Relaxed structures: ZrGeSb

One point defect at a time was put into ZrGeSb: Ge vacancy; Zr vacancy; Zr interstitial. The perfect cell has 24 atoms. Its lattice was held, and the atoms relaxed.

A neutral Ge vacancy in ZrGeSb (P4/nmm), 24-atom cell, relaxed in PBEsol (GPAW):
{"group": "I-4m2", "cell": {"a": 7.563, "c": 17.189}, "sites": [["Ge", "2b", 0, 0, 0.5], ["Ge", "4f", 0, 0.5, 0.5017], ["Ge", "8g", 0.2473, 0.2473, 0], ["Sb", "8i", 0, 0.2469, 0.8074], ["Sb", "8i", 0, 0.2496, 0.3055], ["Zr", "8i", 0, 0.25, 0.6261], ["Zr", "8i", 0, 0.2551, 0.1245]]}

A neutral Zr vacancy in ZrGeSb (P4/nmm), 24-atom cell, relaxed in PBEsol (GPAW):
{"group": "I4mm", "cell": {"a": 7.563, "c": 17.189}, "sites": [["Ge", "8d", 0, 0.2497, 0.4991], ["Ge", "8d", 0, 0.2502, 0.0023], ["Sb", "2a", 0, 0, 0.3163], ["Sb", "2a", 0, 0, 0.7952], ["Sb", "4b", 0, 0.5, 0.3061], ["Sb", "8c", 0.239, 0.239, 0.1934], ["Zr", "2a", 0, 0, 0.6221], ["Zr", "4b", 0, 0.5, 0.1249], ["Zr", "8c", 0.2471, 0.2471, 0.8751]]}

A neutral Zr interstitial in ZrGeSb (P4/nmm), 24-atom cell, relaxed in PBEsol (GPAW):
{"group": "I4mm", "cell": {"a": 7.563, "c": 17.189}, "sites": [["Ge", "8d", 0, 0.2459, 0.7505], ["Ge", "8d", 0, 0.2807, 0.2407], ["Sb", "2a", 0, 0, 0.4702], ["Sb", "2a", 0, 0, 0.9457], ["Sb", "4b", 0, 0.5, 0.4431], ["Sb", "8c", 0.248, 0.248, 0.0568], ["Zr", "2a", 0, 0, 0.1272], ["Zr", "2a", 0, 0, 0.32], ["Zr", "2a", 0, 0, 0.6299], ["Zr", "4b", 0, 0.5, 0.121], ["Zr", "8c", 0.2439, 0.2439, 0.8759]]}
